Relaxed structures: Ru2PtNiGe4

A uniaxial stress strained Ru2PtNiGe4 along [100]. Positive strain is tensile. Indices refer to the conventional cell of the ordered crystal (Pm). The atoms and the rest of the lattice relaxed, so that the only stress is the imposed one.

Ru2PtNiGe4 (Pm), -2% uniaxial strain along [100], relaxed in PBEsol (VASP):
{"group": "Pm", "cell": {"a": 5.618, "b": 3.243, "c": 12.819, "beta": 90.25}, "sites": [["Ge", "1a", 0.1842, 0, 0.2144], ["Ge", "1a", 0.1882, 0, 0.7186], ["Ge", "1a", 0.6945, 0, 0.5255], ["Ge", "1a", 0.7051, 0, 0.0367], ["Ge", "1b", 0.2957, 0.5, 0.9725], ["Ge", "1b", 0.3027, 0.5, 0.4646], ["Ge", "1b", 0.8029, 0.5, 0.2789], ["Ge", "1b", 0.8268, 0.5, 0.7887], ["Ni", "1a", 0.0034, 0, 0.9074], ["Ni", "1b", 0.9929, 0.5, 0.0969], ["Pt", "1a", 0.5035, 0, 0.8525], ["Pt", "1b", 0.5049, 0.5, 0.6518], ["Ru", "1a", 0.0042, 0, 0.3943], ["Ru", "1a", 0.5017, 0, 0.3477], ["Ru", "1b", 0.4906, 0.5, 0.1466], ["Ru", "1b", 0.9987, 0.5, 0.6028]]}

Ru2PtNiGe4 (Pm), -1% uniaxial strain along [100], relaxed in PBEsol (VASP):
{"group": "Pm", "cell": {"a": 5.675, "b": 3.224, "c": 12.778, "beta": 90.28}, "sites": [["Ge", "1a", 0.1842, 0, 0.2143], ["Ge", "1a", 0.1881, 0, 0.7191], ["Ge", "1a", 0.6952, 0, 0.5253], ["Ge", "1a", 0.7044, 0, 0.0365], ["Ge", "1b", 0.2958, 0.5, 0.9726], ["Ge", "1b", 0.3026, 0.5, 0.465], ["Ge", "1b", 0.8027, 0.5, 0.2785], ["Ge", "1b", 0.8271, 0.5, 0.7888], ["Ni", "1a", 0.0032, 0, 0.9082], ["Ni", "1b", 0.9928, 0.5, 0.0959], ["Pt", "1a", 0.5036, 0, 0.8522], ["Pt", "1b", 0.5051, 0.5, 0.6522], ["Ru", "1a", 0.0044, 0, 0.3943], ["Ru", "1a", 0.5018, 0, 0.3476], ["Ru", "1b", 0.4902, 0.5, 0.1472], ["Ru", "1b", 0.9988, 0.5, 0.6024]]}

Ru2PtNiGe4 (Pm), +1% uniaxial strain along [100], relaxed in PBEsol (VASP):
{"group": "Pm", "cell": {"a": 5.79, "b": 3.187, "c": 12.699, "beta": 90.34}, "sites": [["Ge", "1a", 0.1846, 0, 0.214], ["Ge", "1a", 0.1876, 0, 0.7202], ["Ge", "1a", 0.6967, 0, 0.525], ["Ge", "1a", 0.7034, 0, 0.0361], ["Ge", "1b", 0.2956, 0.5, 0.973], ["Ge", "1b", 0.3026, 0.5, 0.4657], ["Ge", "1b", 0.8026, 0.5, 0.2776], ["Ge", "1b", 0.8271, 0.5, 0.7887], ["Ni", "1a", 0.0026, 0, 0.9093], ["Ni", "1b", 0.9924, 0.5, 0.0941], ["Pt", "1a", 0.5034, 0, 0.852], ["Pt", "1b", 0.5053, 0.5, 0.6527], ["Ru", "1a", 0.0051, 0, 0.3942], ["Ru", "1a", 0.5023, 0, 0.3474], ["Ru", "1b", 0.4896, 0.5, 0.1486], ["Ru", "1b", 0.999, 0.5, 0.6014]]}

Ru2PtNiGe4 (Pm), +2% uniaxial strain along [100], relaxed in PBEsol (VASP):
{"group": "Pm", "cell": {"a": 5.847, "b": 3.169, "c": 12.662, "beta": 90.37}, "sites": [["Ge", "1a", 0.185, 0, 0.2139], ["Ge", "1a", 0.1873, 0, 0.7207], ["Ge", "1a", 0.6975, 0, 0.5248], ["Ge", "1a", 0.7032, 0, 0.0359], ["Ge", "1b", 0.2953, 0.5, 0.9733], ["Ge", "1b", 0.3025, 0.5, 0.4659], ["Ge", "1b", 0.8026, 0.5, 0.2773], ["Ge", "1b", 0.8269, 0.5, 0.7886], ["Ni", "1a", 0.0023, 0, 0.9095], ["Ni", "1b", 0.9923, 0.5, 0.0933], ["Pt", "1a", 0.5032, 0, 0.8521], ["Pt", "1b", 0.5052, 0.5, 0.653], ["Ru", "1a", 0.0055, 0, 0.3942], ["Ru", "1a", 0.5027, 0, 0.3473], ["Ru", "1b", 0.4894, 0.5, 0.1492], ["Ru", "1b", 0.999, 0.5, 0.6009]]}

Ru2PtNiGe4 (Pm), +2% uniaxial strain along [100], other dimensions held, relaxed in PBEsol (VASP):
{"group": "Pm", "cell": {"a": 5.847, "b": 3.206, "c": 12.737, "beta": 90.31}, "sites": [["Ge", "1a", 0.186, 0, 0.2141], ["Ge", "1a", 0.1892, 0, 0.7194], ["Ge", "1a", 0.6976, 0, 0.5252], ["Ge", "1a", 0.704, 0, 0.0365], ["Ge", "1b", 0.2956, 0.5, 0.9728], ["Ge", "1b", 0.3013, 0.5, 0.4654], ["Ge", "1b", 0.801, 0.5, 0.2782], ["Ge", "1b", 0.826, 0.5, 0.7888], ["Ni", "1a", 0.0017, 0, 0.9093], ["Ni", "1b", 0.9932, 0.5, 0.094], ["Pt", "1a", 0.5023, 0, 0.852], ["Pt", "1b", 0.5062, 0.5, 0.6525], ["Ru", "1a", 0.0045, 0, 0.394], ["Ru", "1a", 0.5018, 0, 0.3478], ["Ru", "1b", 0.4901, 0.5, 0.1487], ["Ru", "1b", 0.9996, 0.5, 0.6015]]}
